Tetragonal Y4Ti4SiGe3 from first principles

This crystal was derived from YZrGe (P4/nmm) by replacing Zr by Ti, then replacing 25% of the Ge by Si in an ordered pattern.

Method
The geometry is from r2SCAN (our DFT code, 500 eV cutoff) under symmetry constraints. Values from PBEsol (our DFT code), the machine-learned potential MACE-MPA-0 and vdW-DF3-opt1 (Quantum ESPRESSO) follow a separate relaxation.

Computing times, on virtual CPUs of a shared AMD EPYC server
Method | k-points | One run
r2SCAN (our DFT code) | 6×6×6 | 89 s on 1 CPU
PBEsol (our DFT code) | 6×6×6 | 53 s on 1 CPU
vdW-DF3-opt1 (Quantum ESPRESSO) | 6×6×6 | not given
MACE-MPA-0 | n/a | under 1 s on 1 CPU
One run is the wall time to compute the 12-atom cell from scratch, at fixed geometry with those k-points, plus any analysis of its bands, orbitals and charges, which differs between methods.

vdW-DF3-opt1 is a nonlocal van der Waals functional of the third generation, whose exchange and kernel were fitted together to molecular dimers. The density of states is a broadened average over interpolated bands, and can be 20% or more from the value at the Fermi level itself.

Structure
The crystal is tetragonal (I4mm). Its primitive cell in POSCAR format:
Y4Ti4SiGe3
1.0
-4.0522 4.0522 0
-4.0522 -4.0522 0
4.0522 0 7.6339
Si Ge Y Ti
1 3 4 4
Direct
0.1314 0.1314 0.7628
0.6282 0.6282 0.7564
0.3712 0.8712 0.2423
0.8712 0.3712 0.2423
0.9221 0.9221 0.3441
0.4213 0.4213 0.3425
0.5793 0.0793 0.6586
0.0793 0.5793 0.6586
0.9998 0.9998 0.9981
0.4983 0.4983 0.9981
0.9998 0.4983 0.9981
0.4983 0.9998 0.9981

Properties
Property | r2SCAN | PBEsol | MACE-MPA-0 | vdW-DF3-opt1
Formation energy (eV/atom) | −0.780 | −0.751 | −0.709 | −0.746
Volume per atom (Å³) | 20.89 | 20.24 | 20.74 | 20.25
Bulk modulus (GPa) | n/a | 95 | 83 | n/a
Density of states within 0.4 eV of E_F (states/eV per atom) | 0.93 | 1.07 | n/a | 1.07
Shear modulus (GPa) | n/a | 50 | 54 | n/a
Debye temperature from elasticity (K) | n/a | 368 | 384 | n/a

It has no band gap in r2SCAN, and the states at the Fermi level are mainly Ti d and Y d.

Stability
At 0 K, r2SCAN finds no imaginary vibration at the zone centre.